Crystal record: Pd4Pt4Si (Cm)

Pd4Pt4Si was modelled from Pd8Si (I4/mmm) by replacing 50% of the Pd by Pt in an ordered pattern.

Method
The geometry is from r2SCAN (VASP, 450 eV cutoff) under symmetry constraints. Values from the machine-learned potential PET-MAD-S 1.6 and SOGGA (VASP) follow a separate relaxation.

Computing times, on virtual CPUs of a shared Intel Xeon server
Method | k-points | One run
r2SCAN (VASP) | 9×9×9 | 4.9 min on 8 CPUs
SOGGA (VASP) | 9×9×9 | 3.5 min on 4 CPUs
PET-MAD-S 1.6 | n/a | under 1 s on 1 CPU
One run is the wall time to compute the 9-atom cell from scratch, at fixed geometry with those k-points, plus any analysis of its bands, orbitals and charges, which differs between methods.

A machine-learned potential finds that this structure, once disturbed, distorts and gains at least 14 meV per atom. SOGGA is a GGA for solids, which keeps the gradient expansion to second order. The density of states is a broadened average over interpolated bands, and can be 20% or more from the value at the Fermi level itself.

Structure
data_Pd4Pt4Si
_symmetry_space_group_name_H-M 'Cm'
_symmetry_Int_Tables_number 8
_cell_length_a 11.601
_cell_length_b 3.937
_cell_length_c 8.21
_cell_angle_alpha 90
_cell_angle_beta 134.87
_cell_angle_gamma 90
loop_
_atom_site_label
_atom_site_fract_x
_atom_site_fract_y
_atom_site_fract_z
Si1 0.9945 0 0.9886
Pd1 0.3376 0 0.0028
Pt1 0.6623 0 0.003
Pt2 0.3385 0 0.6774
Pd2 0.6642 0 0.328
Pd3 0.001 0 0.6717
Pt3 0.0007 0 0.3262
Pd4 0.3287 0 0.3293
Pt4 0.6726 0 0.6731

Stability
At 0 K, PET-MAD-S 1.6 finds it unstable, with imaginary vibration in a supercell of 72 atoms (down to 39i cm⁻¹).

Properties
Formation energy (eV/atom): r2SCAN gives −0.195, PET-MAD-S 1.6 gives −0.211, SOGGA gives −0.242
Volume per atom (Å³): r2SCAN gives 14.76, PET-MAD-S 1.6 gives 14.81, SOGGA gives 14.26
Bulk modulus (GPa): PET-MAD-S 1.6 gives 125
Density of states within 0.4 eV of E_F (states/eV per atom): r2SCAN gives 0.92, SOGGA gives 0.93

It has no band gap in r2SCAN, and the states at the Fermi level are mainly Pd d and Pt d.